Relaxed structures: Ni3AuO

One point defect at a time was put into Ni3AuO: Au vacancy; Ni-on-Au antisite. The perfect cell has 35 atoms. Its lattice was held, and the atoms relaxed.

A neutral Au vacancy in Ni3AuO (Pm-3m), 35-atom cell, relaxed in r2SCAN:
{"group": "R-3", "cell": {"a": 14.337, "c": 6.637}, "sites": [["Au", "18f", 0.0473, 0.8103, 0.6684], ["Ni", "9e", 0, 0.5, 0], ["Ni", "18f", 0.0237, 0.9053, 0.3325], ["Ni", "18f", 0.0239, 0.4046, 0.3329], ["Ni", "18f", 0.0712, 0.2137, 0], ["O", "3b", 0, 0, 0.5], ["O", "18f", 0.0471, 0.8116, 0.1651]]}

A neutral Au vacancy in Ni3AuO (Pm-3m), 35-atom cell, relaxed in PBEsol:
{"group": "R-3", "cell": {"a": 14.257, "c": 6.6}, "sites": [["Au", "18f", 0.0474, 0.8101, 0.6679], ["Ni", "9e", 0, 0.5, 0], ["Ni", "18f", 0.0237, 0.9053, 0.3327], ["Ni", "18f", 0.0239, 0.4046, 0.3329], ["Ni", "18f", 0.0712, 0.2138, 0], ["O", "3b", 0, 0, 0.5], ["O", "18f", 0.047, 0.812, 0.1647]]}

A neutral Au vacancy in Ni3AuO (Pm-3m), 35-atom cell, relaxed in r2SCAN+rVV10:
{"group": "R-3", "cell": {"a": 14.281, "c": 6.611}, "sites": [["Au", "18f", 0.0474, 0.8102, 0.6681], ["Ni", "9e", 0, 0.5, 0], ["Ni", "18f", 0.0237, 0.9055, 0.332], ["Ni", "18f", 0.0238, 0.4046, 0.333], ["Ni", "18f", 0.0711, 0.2133, 0], ["O", "3b", 0, 0, 0.5], ["O", "18f", 0.0472, 0.8115, 0.1652]]}

A neutral Ni-on-Au antisite in Ni3AuO (Pm-3m), 35-atom cell, spin-polarized, relaxed in r2SCAN:
{"group": "R-3", "cell": {"a": 14.337, "c": 6.637}, "sites": [["Au", "18f", 0.0485, 0.8096, 0.6687], ["Ni", "3a", 0, 0, 0], ["Ni", "9e", 0, 0.5, 0], ["Ni", "18f", 0.0225, 0.4048, 0.3296], ["Ni", "18f", 0.0232, 0.9071, 0.3293], ["Ni", "18f", 0.0691, 0.2074, 0], ["O", "3b", 0, 0, 0.5], ["O", "18f", 0.0479, 0.8097, 0.1761]]}

A neutral Ni-on-Au antisite in Ni3AuO (Pm-3m), 35-atom cell, spin-polarized, relaxed in PBEsol:
{"group": "R-3", "cell": {"a": 14.257, "c": 6.6}, "sites": [["Au", "18f", 0.0479, 0.8096, 0.6653], ["Ni", "3a", 0, 0, 0], ["Ni", "9e", 0, 0.5, 0], ["Ni", "18f", 0.0232, 0.9069, 0.3265], ["Ni", "18f", 0.0236, 0.405, 0.3342], ["Ni", "18f", 0.0697, 0.2091, 0.0002], ["O", "3b", 0, 0, 0.5], ["O", "18f", 0.0476, 0.8096, 0.1668]]}

A neutral Ni-on-Au antisite in Ni3AuO (Pm-3m), 35-atom cell, spin-polarized, relaxed in r2SCAN+rVV10:
{"group": "R-3", "cell": {"a": 14.281, "c": 6.611}, "sites": [["Au", "18f", 0.0484, 0.8096, 0.668], ["Ni", "3a", 0, 0, 0], ["Ni", "9e", 0, 0.5, 0], ["Ni", "18f", 0.0226, 0.4047, 0.3303], ["Ni", "18f", 0.0231, 0.9069, 0.3289], ["Ni", "18f", 0.0693, 0.2077, 0], ["O", "3b", 0, 0, 0.5], ["O", "18f", 0.0477, 0.8094, 0.1745]]}
